Relaxed structures: H4MgCdO4

Sheets with different numbers of (100) layers were taken from layered H4MgCdO4, stacked as in the bulk. Indices refer to the conventional cell of the ordered crystal (C2/m). On the hexagonal axes of the simpler crystal in which Mg and Cd aren't told apart, (100) is of the type {0001}. Each sheet stands free in vacuum, and its atoms and in-plane lattice relaxed.

H4MgCdO4 (C2/m), relaxed in r2SCAN+D3(BJ) (VASP):
{"group": "C2/m", "cell": {"a": 10.782, "b": 3.288, "c": 5.819, "beta": 122.05}, "sites": [["Cd", "2d", 0, 0.5, 0.5], ["H", "4i", 0.2212, 0.5, 0.3733], ["H", "4i", 0.2247, 0, 0.9041], ["Mg", "2a", 0, 0, 0], ["O", "4i", 0.1159, 0.5, 0.2586], ["O", "4i", 0.1193, 0, 0.8152]]}

H4MgCdO4 (C2/m), relaxed in PBEsol+D3(BJ) (SIESTA):
{"group": "C2/m", "cell": {"a": 10.496, "b": 3.296, "c": 5.801, "beta": 123.28}, "sites": [["Cd", "2d", 0, 0.5, 0.5], ["H", "4i", 0.2335, 0.5, 0.392], ["H", "4i", 0.2351, 0, 0.9088], ["Mg", "2a", 0, 0, 0], ["O", "4i", 0.1216, 0.5, 0.2646], ["O", "4i", 0.1227, 0, 0.8168]]}

A sheet of H4MgCdO4 (C2/m), 1 layer, relaxed in r2SCAN+D3(BJ) (VASP):
10
Lattice="5.8227 0 0 0 3.2705 0 0 0 17.1227" pbc="T T F"
H 4.03 0 6.496
H 0.847 1.635 6.557
O 4.072 0 7.456
O 0.852 1.635 7.518
Mg 0 0 8.561
Cd 2.911 1.635 8.561
O 4.97 1.635 9.605
O 1.751 0 9.667
H 1.793 0 10.626
H 4.976 1.635 10.565

A sheet of H4MgCdO4 (C2/m), 1 layer, relaxed in PBE+D3(BJ) (VASP):
10
Lattice="5.8808 0 0 0 3.3136 0 0 0 17.1227" pbc="T T F"
H 4.056 0 6.489
H 0.868 1.657 6.543
O 4.109 0 7.455
O 0.858 1.657 7.511
Mg 0 0 8.561
Cd 2.94 1.657 8.561
O 5.023 1.657 9.612
O 1.771 0 9.667
H 1.825 0 10.633
H 5.012 1.657 10.58

A sheet of H4MgCdO4 (C2/m), 1 layer, relaxed in PBEsol+D3(BJ) (SIESTA):
10
Lattice="5.8258 0 0 0 3.2902 0 0 0 17.1227" pbc="T T F"
H 3.987 0 6.49
H 0.873 1.645 6.54
O 4.056 0 7.467
O 0.856 1.645 7.519
Mg 0 0 8.561
Cd 2.913 1.645 8.561
O 4.97 1.645 9.604
O 1.77 0 9.656
H 1.838 0 10.632
H 4.953 1.645 10.582

A sheet of H4MgCdO4 (C2/m), 2 layers, relaxed in r2SCAN+D3(BJ) (VASP):
20
Lattice="5.8198 0 0 0 3.2768 0 0 0 21.7117" pbc="T T F"
H 4.069 0 6.484
H 0.798 1.638 6.559
O 4.087 0 7.445
O 0.84 1.638 7.519
Cd 2.915 1.638 8.525
Mg 0.007 0 8.574
O 1.774 0 9.643
O 4.967 1.638 9.625
H 1.876 0 10.604
H 4.885 1.638 10.587
H 3.805 0 11.125
H 0.994 1.638 11.107
O 3.722 0 12.086
O 1.096 1.638 12.069
Mg 2.863 1.638 13.138
Cd 5.775 0 13.187
O 2.03 0 14.192
O 4.603 1.638 14.267
H 2.072 0 15.152
H 4.621 1.638 15.227

A sheet of H4MgCdO4 (C2/m), 2 layers, relaxed in PBE+D3(BJ) (VASP):
20
Lattice="5.8756 0 0 0 3.3166 0 0 0 21.7117" pbc="T T F"
H 4.089 0 6.466
H 0.82 1.658 6.536
O 4.12 0 7.433
O 0.844 1.658 7.504
Cd 2.941 1.658 8.517
Mg 0.005 0 8.564
O 1.791 0 9.634
O 5.018 1.658 9.62
H 1.901 0 10.603
H 4.924 1.658 10.588
H 3.849 0 11.124
H 0.996 1.658 11.109
O 3.756 0 12.091
O 1.106 1.658 12.078
Mg 2.892 1.658 13.148
Cd 5.833 0 13.195
O 2.054 0 14.208
O 4.653 1.658 14.278
H 2.077 0 15.176
H 4.684 1.658 15.246

A sheet of H4MgCdO4 (C2/m), 2 layers, relaxed in PBEsol+D3(BJ) (SIESTA):
20
Lattice="5.8117 0 0 0 3.292 0 0 0 21.7117" pbc="T T F"
H 4.009 0 6.579
H 0.81 1.646 6.638
O 4.052 0 7.557
O 0.831 1.646 7.615
Cd 2.901 1.646 8.633
Mg 5.81 0 8.666
O 1.778 0 9.727
O 4.955 1.646 9.729
H 1.905 0 10.712
H 4.84 1.646 10.71
H 3.837 0 11.002
H 0.961 1.646 10.999
O 3.723 0 11.983
O 1.088 1.646 11.984
Mg 2.868 1.646 13.045
Cd 5.777 0 13.078
O 2.035 0 14.096
O 4.626 1.646 14.155
H 2.056 0 15.074
H 4.669 1.646 15.132
